Relaxed structures: NpRh2Si2

In NpRh2Si2, every Rh atom was replaced by Co or Ni. Each began in the structure of NpRh2Si2, and the atoms and the lattice relaxed within its symmetry.

NpRh2Si2 (I4/mmm), spin-polarized, relaxed in PBEsol (our DFT code):
{"group": "I4/mmm", "cell": {"a": 3.974, "c": 10.079}, "sites": [["Np", "2a", 0, 0, 0], ["Rh", "4d", 0, 0.5, 0.25], ["Si", "4e", 0, 0, 0.3806]]}

NpRh2Si2 (I4/mmm), spin-polarized, relaxed in LDA (our DFT code):
{"group": "I4/mmm", "cell": {"a": 3.946, "c": 9.993}, "sites": [["Np", "2a", 0, 0, 0], ["Rh", "4d", 0, 0.5, 0.25], ["Si", "4e", 0, 0, 0.3811]]}

NpRh2Si2 (I4/mmm), spin-polarized, relaxed in r2SCAN (our DFT code):
{"group": "I4/mmm", "cell": {"a": 4.04, "c": 10.25}, "sites": [["Np", "2a", 0, 0, 0], ["Rh", "4d", 0, 0.5, 0.25], ["Si", "4e", 0, 0, 0.3753]]}

NpRh2Si2 (I4/mmm), spin-polarized, relaxed in OFR2 (VASP):
{"group": "I4/mmm", "cell": {"a": 3.998, "c": 10.135}, "sites": [["Np", "2a", 0, 0, 0], ["Rh", "4d", 0, 0.5, 0.25], ["Si", "4e", 0, 0, 0.3786]]}

NpCo2Si2 (I4/mmm), spin-polarized, not the ground state, relaxed in PBEsol (our DFT code):
{"group": "I4/mmm", "cell": {"a": 3.805, "c": 9.722}, "sites": [["Co", "4d", 0, 0.5, 0.25], ["Np", "2a", 0, 0, 0], ["Si", "4e", 0, 0, 0.3735]]}

NpCo2Si2 (I4/mmm), spin-polarized, not the ground state, relaxed in LDA (our DFT code):
{"group": "I4/mmm", "cell": {"a": 3.772, "c": 9.641}, "sites": [["Co", "4d", 0, 0.5, 0.25], ["Np", "2a", 0, 0, 0], ["Si", "4e", 0, 0, 0.3734]]}

NpCo2Si2 (I4/mmm), spin-polarized, not the ground state, relaxed in r2SCAN (our DFT code):
{"group": "I4/mmm", "cell": {"a": 3.851, "c": 9.832}, "sites": [["Co", "4d", 0, 0.5, 0.25], ["Np", "2a", 0, 0, 0], ["Si", "4e", 0, 0, 0.3705]]}

NpCo2Si2 (I4/mmm), spin-polarized, not the ground state, relaxed in OFR2 (VASP):
{"group": "I4/mmm", "cell": {"a": 3.815, "c": 9.775}, "sites": [["Co", "4d", 0, 0.5, 0.25], ["Np", "2a", 0, 0, 0], ["Si", "4e", 0, 0, 0.3718]]}

NpNi2Si2 (I4/mmm), spin-polarized, not the ground state, relaxed in OFR2 (VASP):
{"group": "I4/mmm", "cell": {"a": 3.887, "c": 9.641}, "sites": [["Ni", "4d", 0, 0.5, 0.25], ["Np", "2a", 0, 0, 0], ["Si", "4e", 0, 0, 0.3757]]}
